Relaxed structures: La2O3

In La2O3, a fraction x of the La atoms was replaced by Y. Every composition used one cell of 10 atoms with 4 of these sites, and the atoms and the lattice relaxed.

La3YO6 (Cm), relaxed in HISS (our DFT code):
{"group": "Cm", "cell": {"a": 13.75, "b": 3.876, "c": 6.645, "beta": 118.42}, "sites": [["La", "2a", 0.1193, 0, 0.7906], ["La", "2a", 0.1214, 0.5, 0.2857], ["La", "2a", 0.3779, 0.5, 0.2089], ["O", "2a", 0.0035, 0, 0.9948], ["O", "2a", 0.1776, 0, 0.5082], ["O", "2a", 0.1831, 0.5, 0.0172], ["O", "2a", 0.3248, 0.5, 0.5045], ["O", "2a", 0.3295, 0, 0.9819], ["O", "2a", 0.4952, 0, 0.5134], ["Y", "2a", 0.3677, 0, 0.6948]]}

LaYO3 (C2/m), unstable to distortion according to a learned potential, relaxed in LDA (VASP):
{"group": "C2/m", "cell": {"a": 13.297, "b": 3.785, "c": 6.468, "beta": 118.39}, "sites": [["La", "4i", 0.1175, 0.5, 0.29], ["O", "2a", 0, 0, 0], ["O", "2d", 0, 0.5, 0.5], ["O", "4i", 0.1753, 0.5, 0.993], ["O", "4i", 0.1789, 0, 0.5264], ["Y", "4i", 0.1303, 0, 0.799]]}

LaY3O6 (Cm), relaxed in HISS (our DFT code):
{"group": "Cm", "cell": {"a": 13.368, "b": 3.65, "c": 6.566, "beta": 118.01}, "sites": [["La", "2a", 0.3856, 0.5, 0.5432], ["O", "2a", 0.0056, 0, 0.0304], ["O", "2a", 0.1566, 0, 0.825], ["O", "2a", 0.1821, 0.5, 0.3491], ["O", "2a", 0.3153, 0.5, 0.1366], ["O", "2a", 0.3254, 0, 0.6753], ["O", "2a", 0.495, 0, 0.4531], ["Y", "2a", 0.1272, 0, 0.4615], ["Y", "2a", 0.1291, 0.5, 0.9812], ["Y", "2a", 0.378, 0, 0.0446]]}

Y2O3 (C2/m), relaxed in r2SCAN (our DFT code):
{"group": "C2/m", "cell": {"a": 6.33, "b": 3.657, "c": 5.847, "beta": 90.03}, "sites": [["O", "2a", 0, 0, 0], ["O", "4i", 0.1667, 0.5, 0.3533], ["Y", "4i", 0.1668, 0.5, 0.7508]]}

Y2O3 (C2/m), relaxed in LDA (VASP):
{"group": "C2/m", "cell": {"a": 6.254, "b": 3.615, "c": 5.706, "beta": 90.06}, "sites": [["O", "2a", 0, 0, 0], ["O", "4i", 0.1667, 0.5, 0.3533], ["Y", "4i", 0.167, 0.5, 0.7521]]}

Y2O3 (C2/m), relaxed in r2SCAN+rVV10 (our DFT code):
{"group": "C2/m", "cell": {"a": 6.318, "b": 3.65, "c": 5.814, "beta": 90.04}, "sites": [["O", "2a", 0, 0, 0], ["O", "4i", "1/6", 0.5, 0.3531], ["Y", "4i", 0.1669, 0.5, 0.7514]]}
